Relaxed structures: Rb2ScInCl6

One point defect at a time was put into Rb2ScInCl6: Rb vacancy; H interstitial. The perfect cell has 30 atoms. Its lattice was held, and the atoms relaxed.

Rb2ScInCl6 (R-3), relaxed in HSE06:
{"group": "R-3", "cell": {"a": 7.912, "c": 18.161}, "sites": [["Cl", "18f", 0.0516, 0.4419, 0.7461], ["In", "3b", 0, 0, 0.5], ["Rb", "6c", 0, 0, 0.2363], ["Sc", "3a", 0, 0, 0]]}

Rb2ScInCl6 (R-3), relaxed in PBEsol:
{"group": "R-3", "cell": {"a": 7.778, "c": 17.621}, "sites": [["Cl", "18f", 0.0478, 0.4414, 0.7478], ["In", "3b", 0, 0, 0.5], ["Rb", "6c", 0, 0, 0.2393], ["Sc", "3a", 0, 0, 0]]}

Rb2ScInCl6 (R-3), relaxed in r2SCAN:
{"group": "R-3", "cell": {"a": 7.883, "c": 17.661}, "sites": [["Cl", "18f", 0.0494, 0.6073, 0.748], ["In", "3b", 0, 0, 0.5], ["Rb", "6c", 0, 0, 0.2426], ["Sc", "3a", 0, 0, 0]]}

Rb2ScInCl6 (R-3), relaxed in r2SCAN+D3(BJ)-ATM:
{"group": "R-3", "cell": {"a": 7.859, "c": 17.351}, "sites": [["Cl", "18f", 0.0492, 0.4404, 0.749], ["In", "3b", 0, 0, 0.5], ["Rb", "6c", 0, 0, 0.246], ["Sc", "3a", 0, 0, 0]]}

A neutral Rb vacancy in Rb2ScInCl6 (R-3), 30-atom cell, spin-polarized, relaxed in HSE06:
29
Lattice="-7.912 0 0 3.956 -6.852 0 0 0 18.1611" pbc="T T T"
Cl -4.644 -4.839 1.205
Cl -1.399 -1.602 1.205
Cl -5.825 -0.41 1.205
Rb 0 -4.568 2.13
In -3.956 -2.284 3.029
Cl 0.367 -6.584 4.977
Cl -1.929 -3.878 4.977
Cl 1.562 -3.242 4.977
Sc 0 -4.568 6.263
Rb -3.956 -2.284 7.498
Cl -1.575 -5.969 7.855
Cl 2.001 -5.232 7.855
Cl -0.426 -2.503 7.855
In 0 0 8.933
Cl -3.485 -4.34 10.443
Cl -5.972 -1.664 10.443
Cl -2.411 -0.848 10.443
Rb 0 -4.568 10.729
Sc -3.956 -2.284 11.924
Cl -5.421 -3.733 13.27
Cl -1.968 -2.828 13.27
Cl -4.479 -0.29 13.27
Rb 0 0 13.765
In 0 -4.568 15.217
Cl 1.977 -6.498 16.525
Cl -2.66 -5.315 16.525
Cl 0.683 -1.891 16.525
Rb -3.956 -2.284 16.771
Sc 0 0 18.066

A neutral Rb vacancy in Rb2ScInCl6 (R-3), 30-atom cell, spin-polarized, relaxed in PBEsol:
29
Lattice="-7.7776 0 0 3.8888 -6.7356 0 0 0 17.6215" pbc="T T T"
Cl -4.539 -4.717 1.191
Cl -1.423 -1.573 1.191
Cl -5.704 -0.446 1.191
Rb 0 -4.49 2.004
In -3.889 -2.245 2.949
Cl 0.423 -6.489 4.768
Cl -1.942 -3.857 4.768
Cl 1.52 -3.125 4.768
Sc 0 -4.49 6.05
Rb -3.889 -2.245 7.227
Cl -1.494 -5.908 7.631
Cl 1.975 -5.075 7.631
Cl -0.481 -2.488 7.631
In 0 0 8.696
Cl -3.402 -4.285 10.15
Cl -5.899 -1.647 10.15
Cl -2.366 -0.804 10.15
Rb 0 -4.49 10.415
Sc -3.889 -2.245 11.611
Cl -5.338 -3.689 12.947
Cl -1.914 -2.778 12.947
Cl -4.415 -0.269 12.947
Rb 0 0 13.323
In 0 -4.49 14.748
Cl 1.931 -6.362 16.007
Cl -2.587 -5.227 16.007
Cl 0.656 -1.882 16.007
Rb -3.889 -2.245 16.272
Sc 0 0 17.539

A neutral Rb vacancy in Rb2ScInCl6 (R-3), 30-atom cell, spin-polarized, relaxed in r2SCAN:
29
Lattice="-7.8833 0 0 3.9417 -6.8272 0 0 0 17.6611" pbc="T T T"
Cl -4.605 -4.799 1.199
Cl -1.425 -1.589 1.199
Cl -5.795 -0.44 1.199
Rb 0 -4.551 1.957
In -3.942 -2.276 2.923
Cl 0.439 -6.561 4.783
Cl -1.959 -3.927 4.783
Cl 1.521 -3.167 4.783
Sc 0 -4.551 6.06
Rb -3.942 -2.276 7.241
Cl -1.534 -5.986 7.654
Cl 2.009 -5.162 7.654
Cl -0.476 -2.506 7.654
In 0 0 8.688
Cl -3.45 -4.339 10.193
Cl -5.975 -1.669 10.193
Cl -2.4 -0.818 10.193
Rb 0 -4.551 10.48
Sc -3.942 -2.276 11.651
Cl -5.393 -3.728 13.01
Cl -1.958 -2.806 13.01
Cl -4.474 -0.293 13.01
Rb 0 0 13.293
In 0 -4.551 14.824
Cl 1.966 -6.46 16.036
Cl -2.636 -5.3 16.036
Cl 0.67 -1.894 16.036
Rb -3.942 -2.276 16.201
Sc 0 0 17.574

A neutral Rb vacancy in Rb2ScInCl6 (R-3), 30-atom cell, spin-polarized, relaxed in r2SCAN+D3(BJ)-ATM:
29
Lattice="-7.8585 0 0 3.9293 -6.8057 0 0 0 17.351" pbc="T T T"
Cl -4.598 -4.781 1.21
Cl -1.419 -1.591 1.21
Cl -5.771 -0.433 1.21
Rb 0 -4.537 1.858
In -3.929 -2.269 2.887
Cl 0.522 -6.528 4.665
Cl -1.985 -3.994 4.665
Cl 1.463 -3.09 4.665
Sc 0 -4.537 5.935
Rb -3.929 -2.269 7.082
Cl -1.497 -6.002 7.522
Cl 2.017 -5.101 7.522
Cl -0.52 -2.508 7.522
In 0 0 8.513
Cl -3.415 -4.332 10.016
Cl -5.973 -1.682 10.016
Cl -2.4 -0.792 10.016
Rb 0 -4.537 10.326
Sc -3.929 -2.269 11.457
Cl -5.363 -3.733 12.814
Cl -1.944 -2.778 12.814
Cl -4.48 -0.294 12.814
Rb 0 0 13.017
In 0 -4.537 14.576
Cl 1.954 -6.451 15.75
Cl -2.634 -5.273 15.75
Cl 0.68 -1.888 15.75
Rb -3.929 -2.269 15.925
Sc 0 0 17.282

A neutral H interstitial in Rb2ScInCl6 (R-3), 30-atom cell, spin-polarized, relaxed in HSE06:
31
Lattice="-7.912 0 0 3.956 -6.852 0 0 0 18.1611" pbc="T T T"
Sc -3.976 -6.798 0.033
Cl -4.895 -4.682 0.934
Cl -1.706 -1.402 1.153
Rb -0.239 -4.404 1.79
Cl -6.379 -0.153 1.924
In -4.213 -2.179 2.911
Cl 0.472 -6.462 4.565
Cl -2.166 -3.992 4.623
Cl 1.255 -3.006 4.599
Rb 3.832 -6.788 5.146
Sc -0.156 -4.52 6.06
Rb -4.098 -2.253 7.265
Cl -1.578 -6.021 7.423
Cl 1.847 -5.003 7.452
Cl -0.697 -2.536 7.463
Rb -0.252 -4.443 10.145
Cl -2.999 -0.705 10.085
Cl -3.621 -4.047 10.177
In 3.576 -6.763 10.258
Cl -6.197 -1.779 10.973
Sc -3.874 -2.239 11.927
H 3.285 -6.435 11.959
Cl -1.613 -2.708 12.751
Cl -4.127 -0.251 13.398
Cl -4.862 -3.715 13.643
Rb -7.303 -0.438 14.131
In 0.415 -4.647 15.088
Cl 2.246 -6.592 16.281
Rb -3.674 -2.458 16.63
Cl -2.267 -5.474 16.873
Cl 0.901 -2.011 17.061

A neutral H interstitial in Rb2ScInCl6 (R-3), 30-atom cell, spin-polarized, relaxed in PBEsol:
31
Lattice="-7.7776 0 0 3.8888 -6.7356 0 0 0 17.6215" pbc="T T T"
Sc -3.905 -6.649 0.03
Cl -4.781 -4.559 1.013
Cl -1.681 -1.39 1.134
Rb -0.239 -4.351 1.747
Cl -6.242 -0.202 1.912
In -4.109 -2.17 2.834
Cl 0.46 -6.408 4.509
Cl -2.106 -3.908 4.557
Cl 1.302 -3.009 4.552
Rb 3.798 -6.713 4.97
Sc -0.136 -4.484 5.996
Rb -4.034 -2.268 7.045
Cl -1.592 -5.95 7.326
Cl 1.88 -5.019 7.376
Cl -0.616 -2.495 7.4
In 3.533 -6.678 9.551
Cl -3.016 -0.723 9.708
Cl -3.422 -3.991 9.853
Rb -0.194 -4.44 10.092
Cl -6.123 -1.784 10.588
H 3.195 -6.406 11.28
Sc -3.836 -2.206 11.536
Cl -1.623 -2.623 12.532
Cl -4.111 -0.221 13.009
Cl -4.86 -3.742 13.184
Rb -7.285 -0.21 13.57
In 0.323 -4.437 14.615
Cl 2.174 -6.355 15.82
Rb -3.598 -2.334 15.987
Cl -2.197 -5.303 16.391
Cl 0.88 -1.925 16.447

A neutral H interstitial in Rb2ScInCl6 (R-3), 30-atom cell, spin-polarized, relaxed in r2SCAN:
31
Lattice="-7.8833 0 0 3.9417 -6.8272 0 0 0 17.6611" pbc="T T T"
Sc -3.947 -6.743 0.052
Cl -4.851 -4.639 1.008
Cl -1.674 -1.385 1.185
Rb -0.233 -4.397 1.71
Cl -6.324 -0.159 1.941
In -4.186 -2.186 2.828
Cl 0.466 -6.479 4.497
Cl -2.136 -3.97 4.541
Cl 1.298 -3.046 4.54
Rb 3.823 -6.8 4.962
Sc -0.152 -4.54 5.99
Rb -4.105 -2.289 7.029
Cl -1.602 -6.03 7.326
Cl 1.881 -5.06 7.386
Cl -0.652 -2.548 7.401
In 3.548 -6.74 9.613
Cl -3.044 -0.734 9.726
Cl -3.485 -4.043 9.867
Rb -0.205 -4.502 10.116
Cl -6.196 -1.803 10.607
H 3.24 -6.477 11.33
Sc -3.891 -2.235 11.555
Cl -1.661 -2.645 12.548
Cl -4.164 -0.235 13.043
Cl -4.905 -3.788 13.222
Rb -7.359 -0.265 13.613
In 0.378 -4.536 14.658
Cl 2.22 -6.479 15.851
Rb -3.629 -2.38 16.042
Cl -2.236 -5.395 16.425
Cl 0.913 -1.961 16.545

A neutral H interstitial in Rb2ScInCl6 (R-3), 30-atom cell, spin-polarized, relaxed in r2SCAN+D3(BJ)-ATM:
31
Lattice="-7.8585 0 0 3.9293 -6.8057 0 0 0 17.351" pbc="T T T"
Sc -3.934 -6.725 0.065
Cl -4.86 -4.607 0.952
Cl -1.67 -1.367 1.215
Rb -0.242 -4.364 1.65
Cl -6.319 -0.095 1.967
In -4.216 -2.158 2.756
Cl 0.446 -6.443 4.401
Cl 1.246 -3.009 4.438
Cl -2.176 -3.942 4.463
Rb 3.762 -6.767 4.898
Sc -0.184 -4.512 5.89
Rb -4.131 -2.271 6.884
Cl -1.615 -6.022 7.222
Cl 1.865 -5.017 7.267
Cl -0.675 -2.528 7.306
In 3.576 -6.725 9.398
Cl -3.005 -0.733 9.522
Cl -3.426 -4.036 9.675
Rb -0.167 -4.515 10.008
Cl -6.153 -1.802 10.353
H 3.26 -6.464 11.115
Sc -3.857 -2.228 11.332
Cl -1.656 -2.657 12.385
Cl -4.129 -0.202 12.788
Cl -4.924 -3.753 12.985
Rb -7.286 -0.349 13.356
In 0.384 -4.537 14.443
Cl 2.239 -6.519 15.534
Rb -3.592 -2.4 15.757
Cl -2.211 -5.4 16.119
Cl 0.95 -1.982 16.323
